Relaxed structures from a DFT study of Ir on Zn's site in ZnO (P63mc)

They can include metastable forms and reference structures, such as a clean host or a free molecule. Learned potentials proposed many of the starting structures, and made any amorphous part.

A periodic cell (IrO36Zn35, charge +1), relaxed in r2SCAN:
72
Lattice="9.7064 0 0 4.8532 8.406 0 0 0 10.4233" pbc="T T T"
Zn 3.434 1.92 0.047
Zn 11.309 4.657 0.003
Zn 9.737 7.468 0.007
Zn 12.964 7.505 0.004
Zn 6.527 1.948 0.053
Zn 8.048 4.608 0.062
Zn 6.525 7.247 0.058
O 9.596 1.949 1.822
O 3.206 1.886 1.986
O 6.41 1.913 2.005
O 4.803 4.696 1.969
O 8.015 4.71 2.013
O 11.291 4.695 1.965
O 6.439 7.49 1.993
O 9.69 7.486 1.976
O 12.912 7.5 1.964
Zn 4.825 0.93 2.626
Zn 1.551 0.974 2.56
Zn 8.022 0.956 2.566
Zn 3.189 3.767 2.619
Zn 9.656 3.798 2.57
Zn 4.801 6.554 2.621
Zn 8.079 6.57 2.633
Zn 11.305 6.554 2.623
Zn 6.407 3.77 2.653
O 1.594 0.953 4.537
O 8.081 0.954 4.537
O 9.693 3.751 4.541
O 4.861 0.938 4.593
O 3.202 3.761 4.588
O 6.453 3.753 4.622
O 8.098 6.543 4.598
O 11.324 6.548 4.602
O 4.818 6.558 4.588
Zn 3.238 1.883 5.155
Zn 6.476 1.88 5.23
Zn 9.682 1.895 5.174
Zn 4.826 4.689 5.212
Zn 8.087 4.675 5.234
Zn 11.291 4.683 5.242
Zn 6.462 7.47 5.151
Zn 9.709 7.483 5.241
Zn 12.925 7.511 5.238
O 3.279 1.873 7.146
O 6.484 7.425 7.14
O 6.505 1.867 7.216
O 9.729 1.858 7.155
O 8.102 4.639 7.219
O 4.834 4.675 7.188
O 11.281 4.653 7.234
O 9.707 7.471 7.217
O 12.937 7.515 7.231
Zn 1.669 0.898 7.587
Zn 4.88 0.932 7.816
Zn 3.223 3.731 7.79
Zn 6.447 3.744 7.812
Zn 4.849 6.54 7.791
Zn 8.099 6.514 7.817
Zn 11.325 6.536 7.823
Zn 8.118 0.97 7.856
Zn 9.686 3.692 7.872
O 1.99 0.688 9.622
O 4.973 0.938 9.804
O 3.211 3.726 9.775
O 6.424 3.772 9.788
O 8.162 6.452 9.8
O 11.361 6.532 9.805
O 4.85 6.557 9.775
O 8.228 1.083 9.902
O 9.644 3.584 9.913
Ir 10.169 1.621 10.287
Zn 4.809 4.691 10.42

A periodic cell (IrO36Zn35, charge +1, atomic moments summing to 1.8 μB), relaxed in r2SCAN:
72
Lattice="9.7064 0 0 4.8532 8.406 0 0 0 10.4233" pbc="T T T"
Zn 6.527 7.377 0.002
Zn 12.968 7.431 0.04
Zn 9.739 7.476 0.003
Ir 9.959 1.577 0.069
Zn 6.481 1.934 0.053
O 3.157 1.876 1.943
O 6.387 1.884 2.004
O 9.517 1.91 2.005
O 4.828 4.677 1.96
O 8.045 4.689 1.966
O 11.294 4.669 1.963
O 6.442 7.481 1.967
O 9.682 7.479 1.974
O 12.913 7.464 1.998
Zn 1.555 0.931 2.599
Zn 4.777 0.928 2.616
Zn 3.21 3.753 2.597
Zn 6.439 3.753 2.624
Zn 9.662 3.807 2.618
Zn 4.825 6.529 2.619
Zn 8.068 6.545 2.609
Zn 11.288 6.529 2.619
Zn 7.933 0.889 2.664
O 4.847 0.939 4.582
O 8.055 0.937 4.613
O 1.588 0.95 4.559
O 6.468 3.743 4.594
O 9.7 3.742 4.576
O 3.229 3.755 4.564
O 8.092 6.54 4.577
O 11.325 6.545 4.589
O 4.836 6.551 4.587
Zn 3.233 1.889 5.161
Zn 9.669 1.883 5.202
Zn 4.849 4.679 5.205
Zn 8.086 4.678 5.224
Zn 11.319 4.677 5.211
Zn 6.471 7.467 5.175
Zn 9.706 7.477 5.214
Zn 12.932 7.476 5.25
Zn 6.445 1.886 5.25
O 3.285 1.888 7.139
O 6.5 1.874 7.231
O 9.723 1.86 7.187
O 4.865 4.678 7.179
O 8.114 4.66 7.198
O 11.331 4.674 7.187
O 6.495 7.443 7.155
O 9.719 7.478 7.19
O 12.951 7.5 7.234
Zn 1.672 0.92 7.608
Zn 4.873 0.932 7.808
Zn 8.11 0.955 7.836
Zn 3.247 3.747 7.789
Zn 9.727 3.729 7.821
Zn 6.477 3.754 7.814
Zn 4.866 6.539 7.795
Zn 8.115 6.527 7.812
Zn 11.328 6.539 7.815
O 1.861 0.852 9.612
O 4.934 0.941 9.793
O 9.758 3.704 9.801
O 3.265 3.76 9.771
O 6.496 3.757 9.791
O 8.148 6.507 9.789
O 4.878 6.559 9.776
O 11.357 6.553 9.794
O 8.143 0.973 9.905
Zn 3.378 1.931 10.41
Zn 8.136 4.64 10.421
Zn 4.882 4.693 10.411
Zn 11.354 4.686 10.413

A periodic cell (IrO36Zn35, charge -1), relaxed in r2SCAN:
72
Lattice="9.7064 0 0 4.8532 8.406 0 0 0 10.4233" pbc="T T T"
Zn 4.864 4.596 0.005
Zn 13.044 7.498 0.043
Zn 6.367 7.511 0.051
Ir 9.704 1.48 0.6
O 3.229 1.819 1.944
O 6.482 1.817 1.942
O 4.856 4.592 1.983
O 8.044 4.697 1.964
O 11.37 4.694 1.962
O 6.489 7.362 2.031
O 12.931 7.36 2.023
O 9.709 7.459 1.972
O 9.695 2.09 2.444
Zn 1.628 0.838 2.568
Zn 8.075 0.83 2.568
Zn 4.853 0.924 2.573
Zn 3.216 3.682 2.586
Zn 6.491 3.679 2.588
Zn 4.857 6.458 2.612
Zn 8.115 6.53 2.633
Zn 11.302 6.527 2.627
Zn 9.706 4.001 2.654
O 1.633 0.91 4.549
O 4.854 0.923 4.56
O 8.074 0.907 4.551
O 3.223 3.714 4.569
O 6.482 3.714 4.571
O 9.706 3.846 4.62
O 4.857 6.496 4.59
O 8.106 6.545 4.604
O 11.317 6.544 4.599
Zn 9.706 1.925 5.047
Zn 3.235 1.848 5.201
Zn 6.474 1.848 5.199
Zn 4.853 4.627 5.202
Zn 6.466 7.457 5.194
Zn 12.957 7.456 5.195
Zn 8.06 4.688 5.262
Zn 11.353 4.687 5.259
Zn 9.715 7.478 5.255
O 9.702 1.935 7.023
O 3.23 1.846 7.176
O 6.471 1.843 7.176
O 4.848 4.624 7.175
O 8.058 4.685 7.214
O 11.344 4.684 7.211
O 6.449 7.454 7.158
O 9.701 7.465 7.225
O 12.953 7.452 7.16
Zn 1.539 0.945 7.697
Zn 8.158 0.942 7.694
Zn 4.848 0.931 7.838
Zn 3.221 3.712 7.83
Zn 6.47 3.709 7.83
Zn 9.7 3.725 7.845
Zn 4.848 6.498 7.811
Zn 8.059 6.546 7.857
Zn 11.336 6.544 7.853
O 1.495 0.926 9.637
O 8.223 0.918 9.636
O 9.713 3.928 9.74
O 4.859 0.962 9.812
O 3.231 3.7 9.797
O 6.495 3.698 9.797
O 4.857 6.441 9.771
O 8.029 6.62 9.823
O 11.381 6.612 9.819
Zn 3.13 1.824 10.383
Zn 6.587 1.823 10.383
Zn 8.101 4.697 10.402
Zn 11.33 4.689 10.401
Zn 9.708 7.47 10.409

A periodic cell (IrO36Zn35, charge -1, atomic moments summing to 1.9 μB), relaxed in r2SCAN:
72
Lattice="9.7064 0 0 4.8532 8.406 0 0 0 10.4233" pbc="T T T"
Zn 3.305 1.926 0.03
Zn 4.829 4.691 0.03
Zn 8.043 4.606 0.05
Zn 6.488 7.266 0.061
O 3.269 1.892 2.012
O 6.44 1.896 1.975
O 9.652 1.954 1.99
O 4.828 4.696 2.003
O 8.03 4.712 2.016
O 11.323 4.713 1.972
O 6.456 7.464 2.008
O 9.697 7.481 1.97
O 12.925 7.496 1.96
Zn 1.566 0.987 2.47
Zn 8.087 0.974 2.534
Zn 4.861 0.929 2.617
Zn 6.438 3.742 2.625
Zn 3.2 3.757 2.616
Zn 9.686 3.791 2.559
Zn 4.812 6.566 2.619
Zn 8.09 6.567 2.637
Zn 11.321 6.568 2.609
O 1.611 0.943 4.489
O 8.045 0.933 4.526
O 9.689 3.789 4.548
O 4.848 0.928 4.591
O 6.45 3.747 4.599
O 3.206 3.761 4.593
O 8.086 6.548 4.606
O 11.308 6.549 4.593
O 4.824 6.553 4.588
Zn 9.683 1.889 5.06
Zn 3.214 1.872 5.159
Zn 6.465 1.873 5.214
Zn 4.832 4.685 5.21
Zn 8.077 4.675 5.235
Zn 11.291 4.684 5.243
Zn 6.454 7.503 5.168
Zn 12.919 7.504 5.214
Zn 9.699 7.48 5.252
O 9.655 1.867 7.015
O 3.228 1.866 7.132
O 6.457 7.459 7.135
O 6.446 1.863 7.184
O 8.075 4.646 7.206
O 4.83 4.672 7.181
O 11.28 4.656 7.218
O 9.686 7.465 7.222
O 12.917 7.479 7.189
Zn 1.559 0.957 7.714
Zn 4.822 0.937 7.835
Zn 8.097 0.962 7.826
Zn 3.21 3.718 7.802
Zn 6.442 3.726 7.825
Zn 4.842 6.547 7.798
Zn 8.054 6.523 7.832
Zn 11.31 6.529 7.843
Zn 9.679 3.658 7.868
O 2.077 0.542 9.627
O 4.903 0.95 9.809
O 8.103 0.983 9.775
O 9.631 3.731 9.847
O 3.266 3.774 9.769
O 6.418 3.75 9.797
O 8.139 6.441 9.8
O 4.83 6.533 9.776
O 11.34 6.524 9.815
Ir 10.338 1.735 10.142
Zn 6.527 1.882 10.419
Zn 11.303 4.618 10.411
Zn 9.706 7.473 10.404
Zn 12.951 7.543 10.398

A periodic cell (IrO36Zn35, atomic moments summing to 0.9 μB), relaxed in r2SCAN:
72
Lattice="9.7064 0 0 4.8532 8.406 0 0 0 10.4233" pbc="T T T"
Zn 6.532 1.879 0.015
Zn 11.331 4.641 0.034
Zn 4.839 4.669 0.007
Zn 3.345 1.911 0.052
Zn 8.049 4.607 0.071
Zn 6.497 7.274 0.05
O 9.595 2.026 1.87
O 3.258 1.897 2.023
O 6.43 1.909 1.988
O 4.826 4.699 1.982
O 8.02 4.733 2.028
O 11.319 4.715 2.003
O 6.445 7.497 1.998
O 9.699 7.488 1.976
O 12.931 7.505 1.968
Zn 1.555 1.009 2.497
Zn 8.06 0.973 2.539
Zn 4.857 0.933 2.627
Zn 3.213 3.77 2.629
Zn 6.428 3.757 2.64
Zn 9.67 3.844 2.604
Zn 4.816 6.558 2.616
Zn 8.081 6.591 2.636
Zn 11.323 6.578 2.622
O 1.591 0.961 4.497
O 8.08 0.955 4.522
O 4.863 0.933 4.598
O 3.207 3.766 4.602
O 6.462 3.754 4.614
O 9.691 3.773 4.572
O 4.823 6.549 4.583
O 8.099 6.55 4.605
O 11.319 6.551 4.603
Zn 3.23 1.877 5.143
Zn 9.684 1.9 5.149
Zn 6.457 7.49 5.131
Zn 6.479 1.878 5.222
Zn 4.838 4.685 5.22
Zn 12.929 7.515 5.214
Zn 8.081 4.686 5.256
Zn 11.296 4.689 5.257
Zn 9.711 7.485 5.256
O 3.248 1.865 7.128
O 9.697 1.859 7.121
O 6.466 7.416 7.109
O 6.478 1.857 7.196
O 8.098 4.635 7.235
O 11.276 4.647 7.242
O 4.836 4.661 7.191
O 9.694 7.467 7.228
O 12.929 7.484 7.193
Zn 1.62 0.897 7.602
Zn 4.849 0.938 7.83
Zn 3.217 3.719 7.801
Zn 6.446 3.723 7.827
Zn 4.841 6.533 7.795
Zn 8.071 6.518 7.827
Zn 11.32 6.532 7.838
Zn 8.099 0.943 7.862
Zn 9.685 3.671 7.904
O 1.988 0.616 9.559
O 4.91 0.938 9.808
O 8.134 0.973 9.823
O 3.244 3.744 9.775
O 6.441 3.739 9.798
O 8.14 6.449 9.804
O 4.846 6.523 9.773
O 11.342 6.513 9.814
O 9.661 3.649 9.93
Ir 10.318 1.714 10.352
Zn 9.721 7.468 10.418
Zn 12.962 7.508 10.411

A periodic cell (IrO36Zn35, atomic moments summing to 2.7 μB), relaxed in r2SCAN:
72
Lattice="9.7064 0 0 4.8532 8.406 0 0 0 10.4233" pbc="T T T"
Zn 6.514 1.88 0.003
Zn 8.116 4.637 0.001
Ir 10.065 1.677 0.22
O 3.228 1.88 1.977
O 6.409 1.883 1.975
O 4.845 4.68 1.97
O 8.05 4.705 1.973
O 11.316 4.68 1.975
O 6.456 7.478 1.976
O 9.702 7.473 1.971
O 12.922 7.465 1.973
O 9.503 1.971 2.17
Zn 4.823 0.921 2.611
Zn 7.948 0.888 2.649
Zn 1.571 0.963 2.561
Zn 6.455 3.739 2.613
Zn 3.228 3.752 2.598
Zn 4.832 6.54 2.602
Zn 11.31 6.537 2.614
Zn 8.08 6.561 2.604
Zn 9.675 3.856 2.651
O 1.599 0.952 4.538
O 4.858 0.93 4.581
O 8.05 0.929 4.611
O 6.473 3.741 4.59
O 3.232 3.759 4.571
O 9.703 3.778 4.613
O 4.836 6.545 4.574
O 8.1 6.543 4.576
O 11.325 6.545 4.59
Zn 3.239 1.883 5.146
Zn 6.47 7.474 5.146
Zn 6.451 1.884 5.249
Zn 9.674 1.889 5.158
Zn 4.856 4.679 5.207
Zn 8.075 4.689 5.245
Zn 11.335 4.686 5.24
Zn 9.711 7.476 5.229
Zn 12.937 7.475 5.243
O 3.276 1.884 7.118
O 9.715 1.86 7.135
O 6.483 7.431 7.119
O 6.481 1.867 7.216
O 4.858 4.67 7.179
O 8.094 4.66 7.212
O 11.324 4.668 7.209
O 9.708 7.471 7.202
O 12.945 7.477 7.212
Zn 1.649 0.916 7.614
Zn 4.854 0.935 7.822
Zn 8.113 0.946 7.832
Zn 3.241 3.731 7.803
Zn 6.465 3.736 7.829
Zn 9.708 3.704 7.82
Zn 4.862 6.538 7.8
Zn 8.089 6.531 7.825
Zn 11.326 6.537 7.834
O 1.847 0.811 9.557
O 4.899 0.938 9.795
O 8.112 0.938 9.803
O 3.261 3.743 9.778
O 6.481 3.743 9.799
O 9.73 3.723 9.788
O 4.87 6.535 9.775
O 8.123 6.51 9.798
O 11.346 6.533 9.805
Zn 3.299 1.891 10.42
Zn 4.871 4.678 10.418
Zn 11.339 4.655 10.418
Zn 6.496 7.419 10.419
Zn 9.73 7.476 10.414
Zn 12.968 7.481 10.415

A periodic cell (IrO36Zn35, charge +2, atomic moments summing to 0.9 μB), relaxed in r2SCAN:
72
Lattice="9.7064 0 0 4.8532 8.406 0 0 0 10.4233" pbc="T T T"
Zn 11.313 4.717 0.035
Zn 12.914 7.46 0.032
Zn 3.356 1.913 0.06
Zn 6.38 1.978 0.064
Zn 7.951 4.716 0.059
Zn 6.494 7.306 0.063
O 9.772 1.851 1.791
O 4.822 4.682 1.946
O 3.27 1.877 2.002
O 6.473 1.898 2.005
O 8.06 4.661 2.002
O 11.315 4.678 1.984
O 6.475 7.43 2.003
O 9.712 7.474 1.956
O 12.936 7.486 1.982
Zn 1.675 0.896 2.544
Zn 8.095 0.952 2.528
Zn 9.694 3.74 2.53
Zn 4.88 0.913 2.627
Zn 3.228 3.749 2.624
Zn 6.416 3.767 2.63
Zn 4.828 6.525 2.62
Zn 8.123 6.53 2.624
Zn 11.315 6.548 2.624
O 8.118 0.949 4.548
O 9.715 3.733 4.549
O 1.647 0.918 4.561
O 4.882 0.933 4.591
O 3.233 3.741 4.587
O 6.462 3.75 4.591
O 4.849 6.54 4.584
O 8.12 6.539 4.587
O 11.336 6.549 4.591
Zn 9.746 1.866 4.869
Zn 3.276 1.882 5.186
Zn 6.488 1.887 5.191
Zn 4.845 4.677 5.224
Zn 8.084 4.675 5.184
Zn 11.339 4.687 5.197
Zn 6.484 7.432 5.18
Zn 9.725 7.481 5.226
Zn 12.952 7.476 5.2
O 3.275 1.872 7.167
O 6.509 1.881 7.174
O 8.083 4.636 7.164
O 4.824 4.674 7.198
O 11.306 4.664 7.182
O 6.482 7.417 7.16
O 9.714 7.473 7.199
O 12.95 7.505 7.187
Zn 1.788 0.82 7.748
Zn 4.893 0.933 7.788
Zn 8.053 0.926 7.8
Zn 3.218 3.729 7.803
Zn 6.442 3.748 7.797
Zn 9.693 3.803 7.794
Zn 4.846 6.535 7.8
Zn 8.113 6.503 7.784
Zn 11.334 6.54 7.789
O 9.813 1.831 7.994
O 4.888 0.945 9.773
O 3.158 3.725 9.786
O 6.395 3.786 9.775
O 8.115 6.518 9.762
O 11.327 6.548 9.774
O 4.823 6.591 9.782
O 1.784 0.803 9.86
O 8.035 1.04 9.892
O 9.583 3.76 9.877
Ir 9.826 1.801 10.099
Zn 4.765 4.709 10.404
Zn 9.705 7.481 10.414

A periodic cell (IrO36Zn35, charge +1, atomic moments summing to 1.8 μB), relaxed in r2SCAN:
72
Lattice="9.7064 0 0 4.8532 8.406 0 0 0 10.4233" pbc="T T T"
Zn 3.231 1.889 0.008
Zn 6.416 1.876 0.047
Zn 8.093 4.735 0.043
Zn 6.483 7.492 0.003
Zn 11.476 4.723 0.062
Zn 12.966 7.31 0.064
O 9.634 1.937 1.845
O 3.211 1.892 1.978
O 6.458 1.879 2.005
O 4.872 4.68 1.964
O 8.086 4.709 2.001
O 11.344 4.693 2.012
O 6.46 7.514 1.974
O 9.707 7.494 1.965
O 12.957 7.479 2.011
Zn 4.821 0.943 2.614
Zn 8.053 0.93 2.634
Zn 1.582 0.974 2.564
Zn 3.263 3.753 2.62
Zn 6.476 3.753 2.629
Zn 9.706 3.802 2.622
Zn 4.877 6.532 2.623
Zn 8.084 6.586 2.616
Zn 11.307 6.569 2.625
O 1.571 0.984 4.548
O 4.843 0.952 4.584
O 8.107 0.962 4.599
O 9.715 3.74 4.587
O 3.262 3.757 4.585
O 6.495 3.754 4.596
O 4.875 6.548 4.587
O 8.096 6.571 4.586
O 11.327 6.564 4.589
Zn 3.22 1.886 5.192
Zn 6.457 1.886 5.203
Zn 4.878 4.686 5.228
Zn 8.104 4.709 5.216
Zn 11.351 4.691 5.189
Zn 6.479 7.515 5.193
Zn 9.715 7.497 5.228
Zn 12.963 7.476 5.191
Zn 9.697 1.902 5.283
O 3.224 1.875 7.168
O 6.457 1.865 7.186
O 4.885 4.661 7.201
O 8.105 4.689 7.2
O 11.357 4.673 7.168
O 12.957 7.429 7.167
O 6.471 7.488 7.171
O 9.714 7.481 7.201
O 9.661 1.885 7.322
Zn 8.017 0.862 7.748
Zn 1.64 0.927 7.804
Zn 4.83 0.941 7.817
Zn 3.261 3.736 7.809
Zn 6.498 3.728 7.816
Zn 9.737 3.811 7.791
Zn 4.875 6.527 7.811
Zn 11.324 6.534 7.808
Zn 8.085 6.563 7.815
O 7.943 0.733 9.78
O 1.632 0.949 9.775
O 4.833 0.949 9.794
O 3.297 3.744 9.786
O 6.545 3.716 9.798
O 9.824 3.898 9.825
O 4.893 6.522 9.79
O 11.323 6.532 9.786
O 8.094 6.566 9.79
Ir 9.436 1.973 10.247
Zn 4.925 4.654 10.416
Zn 9.721 7.487 10.415

A periodic cell (IrO36Zn35, atomic moments summing to 2.7 μB), relaxed in r2SCAN:
72
Lattice="9.7064 0 0 4.8532 8.406 0 0 0 10.4233" pbc="T T T"
Zn 6.416 1.871 0.029
Zn 4.893 4.656 0.003
Zn 8.068 4.708 0.023
Zn 11.437 4.712 0.053
Zn 12.946 7.326 0.053
O 3.23 1.865 1.972
O 6.443 1.859 1.996
O 9.681 1.863 1.99
O 4.861 4.66 1.977
O 8.078 4.681 1.99
O 11.341 4.662 2.006
O 12.938 7.436 2.007
O 6.463 7.461 1.968
O 9.699 7.464 1.971
Zn 1.598 0.93 2.557
Zn 4.827 0.917 2.615
Zn 8.066 0.915 2.58
Zn 3.253 3.72 2.62
Zn 6.474 3.724 2.62
Zn 9.697 3.732 2.579
Zn 4.866 6.521 2.621
Zn 8.078 6.546 2.615
Zn 11.297 6.529 2.623
O 1.621 0.933 4.543
O 4.847 0.929 4.587
O 8.077 0.926 4.561
O 3.252 3.734 4.588
O 6.481 3.735 4.591
O 9.715 3.747 4.559
O 4.865 6.532 4.589
O 8.092 6.546 4.587
O 11.318 6.543 4.589
Zn 9.706 1.868 5.145
Zn 3.227 1.864 5.208
Zn 6.468 1.863 5.205
Zn 4.866 4.669 5.221
Zn 8.103 4.678 5.2
Zn 11.338 4.672 5.194
Zn 6.476 7.486 5.208
Zn 9.707 7.474 5.232
Zn 12.949 7.468 5.195
O 9.694 1.863 7.119
O 3.222 1.861 7.183
O 6.456 1.854 7.183
O 4.868 4.657 7.194
O 8.093 4.671 7.178
O 11.346 4.668 7.165
O 12.942 7.444 7.165
O 6.464 7.474 7.183
O 9.698 7.463 7.205
Zn 1.593 0.937 7.814
Zn 4.834 0.926 7.824
Zn 8.08 0.908 7.755
Zn 3.243 3.728 7.81
Zn 6.488 3.719 7.809
Zn 9.723 3.736 7.757
Zn 4.851 6.527 7.808
Zn 8.072 6.532 7.825
Zn 11.32 6.528 7.814
O 7.871 0.702 9.743
O 9.793 3.99 9.744
O 4.811 0.94 9.799
O 1.593 0.958 9.784
O 3.273 3.74 9.788
O 6.488 3.724 9.786
O 4.869 6.513 9.785
O 11.305 6.53 9.788
O 8.06 6.564 9.797
Ir 9.353 2.038 10.186
Zn 3.199 1.878 10.42
Zn 6.448 7.508 10.419
Zn 9.697 7.474 10.416

A periodic cell (IrO36Zn35, charge -1, atomic moments summing to 1.9 μB), relaxed in r2SCAN:
72
Lattice="9.7064 0 0 4.8532 8.406 0 0 0 10.4233" pbc="T T T"
Zn 6.511 1.897 0.043
Zn 11.318 4.642 0.028
Zn 4.859 4.681 0.019
Zn 8.092 4.651 0.044
Zn 12.976 7.517 0.026
Ir 10.282 1.552 0.105
Zn 3.277 1.913 0.063
Zn 6.465 7.435 0.065
O 3.28 1.904 2.05
O 6.417 1.905 2.014
O 9.498 2.008 2.023
O 4.844 4.691 1.994
O 8.039 4.724 2.015
O 11.326 4.707 2.013
O 6.471 7.439 2.05
O 9.716 7.483 1.982
O 12.926 7.479 2.008
Zn 1.553 0.985 2.469
Zn 4.852 0.925 2.632
Zn 8.007 0.932 2.611
Zn 3.229 3.772 2.623
Zn 6.456 3.757 2.635
Zn 9.677 3.834 2.611
Zn 4.827 6.546 2.624
Zn 8.108 6.567 2.632
Zn 11.319 6.558 2.639
O 1.592 0.971 4.491
O 4.871 0.935 4.609
O 8.059 0.941 4.59
O 3.226 3.788 4.601
O 6.47 3.757 4.619
O 9.7 3.789 4.591
O 4.822 6.551 4.601
O 8.114 6.555 4.606
O 11.322 6.56 4.621
Zn 3.234 1.893 5.115
Zn 9.677 1.907 5.139
Zn 6.468 7.497 5.112
Zn 4.854 4.692 5.247
Zn 6.471 1.89 5.26
Zn 8.087 4.696 5.26
Zn 11.312 4.695 5.261
Zn 9.713 7.49 5.27
Zn 12.934 7.501 5.263
O 3.275 1.903 7.09
O 9.695 1.887 7.115
O 6.471 7.431 7.087
O 6.482 1.875 7.228
O 4.851 4.681 7.214
O 8.098 4.671 7.226
O 11.305 4.675 7.233
O 9.702 7.487 7.242
O 12.938 7.503 7.235
Zn 1.634 0.929 7.547
Zn 3.228 3.732 7.825
Zn 6.47 3.746 7.846
Zn 4.861 6.559 7.827
Zn 4.84 0.964 7.851
Zn 8.118 0.973 7.901
Zn 9.696 3.704 7.906
Zn 8.067 6.545 7.851
Zn 11.325 6.546 7.872
O 1.989 0.72 9.443
O 4.885 0.964 9.825
O 3.255 3.76 9.793
O 6.463 3.755 9.813
O 4.854 6.53 9.793
O 8.092 6.523 9.822
O 11.349 6.542 9.841
O 8.097 0.971 9.855
O 9.689 3.755 9.853
Zn 9.714 7.483 10.418

A periodic cell (IrO36Zn35, charge -1), relaxed in r2SCAN:
72
Lattice="9.7064 0 0 4.8532 8.406 0 0 0 10.4233" pbc="T T T"
Zn 6.488 1.861 0.003
Zn 4.877 4.677 0.048
Zn 3.233 1.952 0.101
Zn 8.058 4.61 0.097
Zn 11.36 4.595 0.052
Zn 6.47 7.319 0.058
O 9.625 2.075 1.915
O 6.471 1.928 1.991
O 4.868 4.717 2.023
O 11.366 4.739 2.031
O 6.471 7.523 2.019
O 9.723 7.496 1.984
O 12.956 7.516 1.983
O 3.342 1.928 2.118
O 8.042 4.765 2.057
Zn 8.113 0.996 2.509
Zn 1.599 1.062 2.468
Zn 4.917 0.938 2.637
Zn 9.706 3.884 2.61
Zn 4.85 6.583 2.619
Zn 11.347 6.596 2.627
Zn 3.249 3.791 2.669
Zn 6.468 3.764 2.664
Zn 8.1 6.625 2.654
O 1.592 0.981 4.493
O 8.081 0.963 4.516
O 4.879 0.934 4.617
O 3.224 3.788 4.646
O 6.474 3.762 4.64
O 9.698 3.8 4.582
O 4.833 6.559 4.587
O 8.104 6.567 4.624
O 11.319 6.563 4.611
Zn 3.238 1.882 5.138
Zn 9.684 1.921 5.136
Zn 6.46 7.52 5.13
Zn 6.489 1.883 5.243
Zn 12.936 7.524 5.208
Zn 4.857 4.706 5.255
Zn 8.091 4.702 5.271
Zn 11.304 4.704 5.274
Zn 9.717 7.493 5.278
O 3.222 1.874 7.118
O 9.661 1.87 7.104
O 6.455 7.413 7.094
O 6.44 1.863 7.204
O 8.105 4.641 7.245
O 4.844 4.668 7.213
O 12.919 7.456 7.178
O 11.269 4.648 7.252
O 9.689 7.477 7.25
Zn 1.581 0.91 7.615
Zn 8.075 0.929 7.848
Zn 3.216 3.721 7.82
Zn 6.454 3.726 7.84
Zn 4.838 6.543 7.827
Zn 8.055 6.53 7.844
Zn 4.806 0.956 7.87
Zn 9.685 3.66 7.948
Zn 11.312 6.53 7.878
O 1.893 0.566 9.502
O 7.97 0.869 9.756
O 4.811 0.965 9.846
O 6.46 3.737 9.812
O 3.309 3.801 9.77
O 8.113 6.449 9.82
O 4.835 6.516 9.797
O 11.3 6.481 9.846
O 9.664 3.681 9.954
Ir 10.41 1.794 10.412
Zn 9.695 7.48 10.415
Zn 12.933 7.485 10.412

A periodic cell (IrO36Zn35, charge -1, atomic moments summing to 3.3 μB), relaxed in r2SCAN:
72
Lattice="9.7064 0 0 4.8532 8.406 0 0 0 10.4233" pbc="T T T"
Zn 3.304 1.888 0.02
Zn 6.506 1.885 0.032
Zn 4.861 4.678 0.005
Zn 8.096 4.654 0.028
Zn 11.334 4.674 0.008
Zn 6.505 7.42 0.003
Zn 12.966 7.484 0.008
Ir 9.954 1.741 0.124
O 3.228 1.894 1.992
O 6.438 1.893 2.003
O 4.851 4.699 1.981
O 8.069 4.713 1.999
O 11.317 4.691 1.988
O 6.47 7.501 1.98
O 9.712 7.486 1.968
O 12.937 7.492 1.988
O 9.598 1.946 2.201
Zn 4.831 0.933 2.614
Zn 1.589 0.971 2.589
Zn 3.234 3.771 2.611
Zn 6.465 3.76 2.62
Zn 4.851 6.566 2.611
Zn 8.092 6.579 2.615
Zn 11.324 6.556 2.617
Zn 8.002 0.921 2.674
Zn 9.687 3.839 2.676
O 1.608 0.949 4.577
O 4.847 0.933 4.585
O 8.049 0.936 4.641
O 6.463 3.749 4.596
O 3.233 3.759 4.582
O 9.701 3.779 4.644
O 11.324 6.548 4.594
O 4.842 6.55 4.584
O 8.098 6.55 4.587
Zn 3.236 1.887 5.182
Zn 6.437 1.889 5.246
Zn 9.681 1.887 5.185
Zn 4.849 4.686 5.222
Zn 8.067 4.693 5.248
Zn 11.337 4.689 5.248
Zn 6.472 7.479 5.183
Zn 9.712 7.481 5.239
Zn 12.938 7.475 5.247
O 3.272 1.896 7.152
O 6.474 1.891 7.211
O 9.721 1.874 7.169
O 4.858 4.685 7.197
O 8.094 4.677 7.214
O 11.336 4.682 7.216
O 6.485 7.446 7.153
O 9.717 7.488 7.212
O 12.95 7.485 7.215
Zn 1.649 0.927 7.685
Zn 4.857 0.953 7.836
Zn 8.1 0.96 7.815
Zn 3.245 3.742 7.826
Zn 9.713 3.733 7.821
Zn 6.472 3.755 7.837
Zn 8.099 6.547 7.835
Zn 11.333 6.548 7.84
Zn 4.865 6.554 7.821
O 1.864 0.807 9.631
O 4.907 0.946 9.807
O 8.056 0.918 9.777
O 3.249 3.742 9.802
O 6.474 3.744 9.811
O 9.714 3.798 9.781
O 4.869 6.541 9.797
O 8.129 6.51 9.804
O 11.351 6.542 9.811
Zn 9.73 7.482 10.408
